Ag2BiPS4 (C2/m)

This crystal was modelled from Ag2BiAsS4 (C2/m; itself made from AgBiSe2 by substitution) by replacing As by P.

We optimised the atoms and lattice with plane-wave PBEsol in VASP, keeping the symmetry. For comparison we relaxed it with the machine-learned potential PET-OMat-S+D3(BJ).

Computing times, on virtual CPUs of a shared server
Method | k-points | One run
PBEsol (VASP) | 7×7×4 | 3.5 min on 1 CPU
PET-OMat-S+D3(BJ) | n/a | under 1 s on 1 CPU
One run is the wall time to compute the 8-atom cell from scratch, at fixed geometry with those k-points, plus any analysis of its bands, orbitals and charges, which differs between methods.

A machine-learned potential finds that this structure, once disturbed, distorts and gains at least 145 meV per atom. The formation energy's elemental references include orthorhombic P and the S8 molecule.

The crystal is monoclinic, C2/m (No. 12), with a = 12.267 Å, b = 3.780 Å, c = 6.663 Å, β = 100.4°. Its sites are S 4i (0.6296, 0, 0.343), 4i (0.8845, 0, 0.101); P 2b (0, 1/2, 0); Ag 4i (0.2658, 0, 0.248); Bi 2c (0, 0, 1/2). Ag has 6 S at 2.67 to 2.80 Å; Bi has 6 S at 2.78 to 2.79 Å; P has 6 S at 2.52 to 2.54 Å.

Property | PBEsol | PET-OMat-S+D3(BJ)
Formation energy (eV/atom) | −0.093 | −0.163
Volume per atom (Å³) | 19.00 | 19.19
Bulk modulus (GPa) | n/a | 73

It has no band gap in PBEsol.

At 0 K, PET-OMat-S+D3(BJ) finds it unstable, with imaginary vibration at the zone centre (down to 260i cm⁻¹).